Relaxed structures: InGa4Al3Sb8

In InGa4Al3Sb8, every Sb atom was replaced by N, P or As. Each began in the structure of InGa4Al3Sb8, and the atoms and the lattice relaxed within its symmetry.

InGa4Al3Sb8 (R3m), relaxed in r2SCAN:
{"group": "R3m", "cell": {"a": 4.387, "c": 85.941}, "sites": [["Al", "3a", 0, 0, 0.2492], ["Al", "3a", 0, 0, 0.6239], ["Al", "3a", 0, 0, 0.9987], ["Ga", "3a", 0, 0, 0.1261], ["Ga", "3a", 0, 0, 0.5004], ["Ga", "3a", 0, 0, 0.7519], ["Ga", "3a", 0, 0, 0.8747], ["In", "3a", 0, 0, 0.375], ["Sb", "3a", 0, 0, 0.0952], ["Sb", "3a", 0, 0, 0.2181], ["Sb", "3a", 0, 0, 0.3421], ["Sb", "3a", 0, 0, 0.4695], ["Sb", "3a", 0, 0, 0.5928], ["Sb", "3a", 0, 0, 0.7211], ["Sb", "3a", 0, 0, 0.8438], ["Sb", "3a", 0, 0, 0.9675]]}

InGa4Al3Sb8 (R3m), relaxed in HSE06:
{"group": "R3m", "cell": {"a": 4.384, "c": 86.009}, "sites": [["Al", "3a", 0, 0, 0.0014], ["Al", "3a", 0, 0, 0.376], ["Al", "3a", 0, 0, 0.7507], ["Ga", "3a", 0, 0, 0.1252], ["Ga", "3a", 0, 0, 0.2483], ["Ga", "3a", 0, 0, 0.4996], ["Ga", "3a", 0, 0, 0.8739], ["In", "3a", 0, 0, 0.6251], ["Sb", "3a", 0, 0, 0.0325], ["Sb", "3a", 0, 0, 0.1561], ["Sb", "3a", 0, 0, 0.2791], ["Sb", "3a", 0, 0, 0.4071], ["Sb", "3a", 0, 0, 0.5305], ["Sb", "3a", 0, 0, 0.6579], ["Sb", "3a", 0, 0, 0.7817], ["Sb", "3a", 0, 0, 0.9049]]}

InGa4Al3N8 (R3m), relaxed in PBEsol:
{"group": "R3m", "cell": {"a": 3.187, "c": 62.828}, "sites": [["Al", "3a", 0, 0, 0.0038], ["Al", "3a", 0, 0, 0.377], ["Al", "3a", 0, 0, 0.7501], ["Ga", "3a", 0, 0, 0.1239], ["Ga", "3a", 0, 0, 0.2478], ["Ga", "3a", 0, 0, 0.4985], ["Ga", "3a", 0, 0, 0.8732], ["In", "3a", 0, 0, 0.6266], ["N", "3a", 0, 0, 0.034], ["N", "3a", 0, 0, 0.1549], ["N", "3a", 0, 0, 0.2783], ["N", "3a", 0, 0, 0.4071], ["N", "3a", 0, 0, 0.5295], ["N", "3a", 0, 0, 0.6612], ["N", "3a", 0, 0, 0.7801], ["N", "3a", 0, 0, 0.9041]]}

InGa4Al3N8 (R3m), relaxed in HSE06:
{"group": "R3m", "cell": {"a": 3.185, "c": 62.752}, "sites": [["Al", "3a", 0, 0, 0.0039], ["Al", "3a", 0, 0, 0.377], ["Al", "3a", 0, 0, 0.75], ["Ga", "3a", 0, 0, 0.1238], ["Ga", "3a", 0, 0, 0.2479], ["Ga", "3a", 0, 0, 0.4985], ["Ga", "3a", 0, 0, 0.8732], ["In", "3a", 0, 0, 0.6266], ["N", "3a", 0, 0, 0.034], ["N", "3a", 0, 0, 0.1548], ["N", "3a", 0, 0, 0.2785], ["N", "3a", 0, 0, 0.4071], ["N", "3a", 0, 0, 0.5295], ["N", "3a", 0, 0, 0.6612], ["N", "3a", 0, 0, 0.78], ["N", "3a", 0, 0, 0.9042]]}

InGa4Al3P8 (R3m), relaxed in r2SCAN:
{"group": "R3m", "cell": {"a": 3.901, "c": 76.564}, "sites": [["Al", "3a", 0, 0, 0.2492], ["Al", "3a", 0, 0, 0.6236], ["Al", "3a", 0, 0, 0.9982], ["Ga", "3a", 0, 0, 0.1263], ["Ga", "3a", 0, 0, 0.5006], ["Ga", "3a", 0, 0, 0.7521], ["Ga", "3a", 0, 0, 0.8748], ["In", "3a", 0, 0, 0.3749], ["P", "3a", 0, 0, 0.0955], ["P", "3a", 0, 0, 0.2183], ["P", "3a", 0, 0, 0.3415], ["P", "3a", 0, 0, 0.4697], ["P", "3a", 0, 0, 0.5927], ["P", "3a", 0, 0, 0.7215], ["P", "3a", 0, 0, 0.844], ["P", "3a", 0, 0, 0.9672]]}

InGa4Al3P8 (R3m), relaxed in PBEsol:
{"group": "R3m", "cell": {"a": 3.892, "c": 76.36}, "sites": [["Al", "3a", 0, 0, 0.2492], ["Al", "3a", 0, 0, 0.6237], ["Al", "3a", 0, 0, 0.9982], ["Ga", "3a", 0, 0, 0.1263], ["Ga", "3a", 0, 0, 0.5006], ["Ga", "3a", 0, 0, 0.7521], ["Ga", "3a", 0, 0, 0.8748], ["In", "3a", 0, 0, 0.3749], ["P", "3a", 0, 0, 0.0955], ["P", "3a", 0, 0, 0.2182], ["P", "3a", 0, 0, 0.3416], ["P", "3a", 0, 0, 0.4697], ["P", "3a", 0, 0, 0.5926], ["P", "3a", 0, 0, 0.7215], ["P", "3a", 0, 0, 0.8439], ["P", "3a", 0, 0, 0.9672]]}

InGa4Al3P8 (R3m), relaxed in HSE06:
{"group": "R3m", "cell": {"a": 3.904, "c": 76.631}, "sites": [["Al", "3a", 0, 0, 0.0019], ["Al", "3a", 0, 0, 0.3763], ["Al", "3a", 0, 0, 0.7507], ["Ga", "3a", 0, 0, 0.1251], ["Ga", "3a", 0, 0, 0.248], ["Ga", "3a", 0, 0, 0.4994], ["Ga", "3a", 0, 0, 0.8737], ["In", "3a", 0, 0, 0.6253], ["P", "3a", 0, 0, 0.0328], ["P", "3a", 0, 0, 0.156], ["P", "3a", 0, 0, 0.2787], ["P", "3a", 0, 0, 0.4073], ["P", "3a", 0, 0, 0.5303], ["P", "3a", 0, 0, 0.6585], ["P", "3a", 0, 0, 0.7816], ["P", "3a", 0, 0, 0.9046]]}

InGa4Al3As8 (R3m), relaxed in r2SCAN:
{"group": "R3m", "cell": {"a": 4.048, "c": 79.424}, "sites": [["Al", "3a", 0, 0, 0.2494], ["Al", "3a", 0, 0, 0.6238], ["Al", "3a", 0, 0, 0.9982], ["As", "3a", 0, 0, 0.0953], ["As", "3a", 0, 0, 0.2184], ["As", "3a", 0, 0, 0.3416], ["As", "3a", 0, 0, 0.4697], ["As", "3a", 0, 0, 0.5928], ["As", "3a", 0, 0, 0.7212], ["As", "3a", 0, 0, 0.844], ["As", "3a", 0, 0, 0.9672], ["Ga", "3a", 0, 0, 0.1263], ["Ga", "3a", 0, 0, 0.5006], ["Ga", "3a", 0, 0, 0.7519], ["Ga", "3a", 0, 0, 0.8749], ["In", "3a", 0, 0, 0.3748]]}

InGa4Al3As8 (R3m), relaxed in PBEsol:
{"group": "R3m", "cell": {"a": 4.044, "c": 79.285}, "sites": [["Al", "3a", 0, 0, 0.2493], ["Al", "3a", 0, 0, 0.6238], ["Al", "3a", 0, 0, 0.9983], ["As", "3a", 0, 0, 0.0953], ["As", "3a", 0, 0, 0.2184], ["As", "3a", 0, 0, 0.3416], ["As", "3a", 0, 0, 0.4697], ["As", "3a", 0, 0, 0.5928], ["As", "3a", 0, 0, 0.7212], ["As", "3a", 0, 0, 0.844], ["As", "3a", 0, 0, 0.9673], ["Ga", "3a", 0, 0, 0.1262], ["Ga", "3a", 0, 0, 0.5006], ["Ga", "3a", 0, 0, 0.7519], ["Ga", "3a", 0, 0, 0.8749], ["In", "3a", 0, 0, 0.3748]]}

InGa4Al3As8 (R3m), relaxed in HSE06:
{"group": "R3m", "cell": {"a": 4.055, "c": 79.561}, "sites": [["Al", "3a", 0, 0, 0.0018], ["Al", "3a", 0, 0, 0.3762], ["Al", "3a", 0, 0, 0.7506], ["As", "3a", 0, 0, 0.0327], ["As", "3a", 0, 0, 0.1559], ["As", "3a", 0, 0, 0.279], ["As", "3a", 0, 0, 0.4071], ["As", "3a", 0, 0, 0.5303], ["As", "3a", 0, 0, 0.6584], ["As", "3a", 0, 0, 0.7815], ["As", "3a", 0, 0, 0.9048], ["Ga", "3a", 0, 0, 0.125], ["Ga", "3a", 0, 0, 0.2482], ["Ga", "3a", 0, 0, 0.4994], ["Ga", "3a", 0, 0, 0.8738], ["In", "3a", 0, 0, 0.6253]]}
